Relaxed structures: PdSeS

Films of PdSeS with (100) faces were cut to different thicknesses. Each has the bulk's composition, and bare surfaces. Indices refer to the conventional cell of the ordered crystal (Pca21). The in-plane lattice was held at the bulk's, and all atoms relaxed.

PdSeS (Pca21), relaxed in PBEsol (Quantum ESPRESSO):
{"group": "Pca2_1", "cell": {"a": 5.626, "b": 7.373, "c": 5.716}, "sites": [["Pd", "4a", 0.0054, 0.2691, 0.4969], ["S", "4a", 0.1122, 0.3495, 0.1167], ["Se", "4a", 0.1067, 0.8335, 0.3864]]}

The (100) surface of PdSeS (Pca21), 5.7 Å film, relaxed in PBEsol (Quantum ESPRESSO):
12
Lattice="7.3708 0 0 0 5.7163 0 0 0 17.1138" pbc="T T F"
S 4.571 3.561 6.508
Se 1.368 5.042 6.513
Pd 2.358 2.887 7.125
Pd 5.064 5.689 7.297
S 2.749 0.606 7.616
Se 6.003 2.222 7.561
S 2.749 3.464 9.497
Se 6.003 5.08 9.553
Pd 5.064 2.831 9.817
Pd 2.358 0.029 9.989
S 4.571 0.703 10.606
Se 1.368 2.184 10.601

The (100) surface of PdSeS (Pca21), 8.5 Å film, relaxed in PBEsol (Quantum ESPRESSO):
18
Lattice="7.3708 0 0 0 5.7163 0 0 0 19.954" pbc="T T F"
Se 0.91 4.991 6.571
S 4.057 3.648 6.863
Pd 1.8 2.87 7.276
Se 5.622 2.193 7.525
S 2.169 0.617 7.804
Pd 4.417 5.703 7.902
Se 6.479 5.072 9.116
S 2.242 3.495 9.54
Pd 5.72 2.851 9.893
Pd 1.65 5.709 10.061
S 5.129 0.637 10.414
Se 0.891 2.214 10.838
Pd 2.954 2.844 12.052
S 5.202 3.475 12.15
Se 1.749 5.051 12.429
Pd 5.571 0.012 12.678
S 3.314 0.79 13.091
Se 6.461 2.133 13.383

The (100) surface of PdSeS (Pca21), 11.4 Å film, relaxed in PBEsol (Quantum ESPRESSO):
24
Lattice="7.3708 0 0 0 5.7163 0 0 0 22.7943" pbc="T T F"
Se 1.095 4.97 6.575
S 4.36 3.6 6.772
Pd 2.051 2.851 7.181
Se 5.875 2.183 7.617
Pd 4.751 5.709 7.619
S 2.503 0.589 7.654
Se 6.537 5.122 9.192
S 2.573 3.517 9.369
Pd 1.955 5.68 9.919
Pd 5.913 2.878 9.987
Se 1.266 2.218 10.587
S 5.346 0.698 10.654
S 5.346 3.556 12.141
Se 1.266 5.076 12.207
Pd 5.913 0.02 12.808
Pd 1.955 2.822 12.875
S 2.573 0.659 13.426
Se 6.537 2.264 13.602
S 2.503 3.447 15.141
Pd 4.751 2.851 15.175
Se 5.875 5.041 15.177
Pd 2.051 5.709 15.614
S 4.36 0.742 16.022
Se 1.095 2.111 16.219
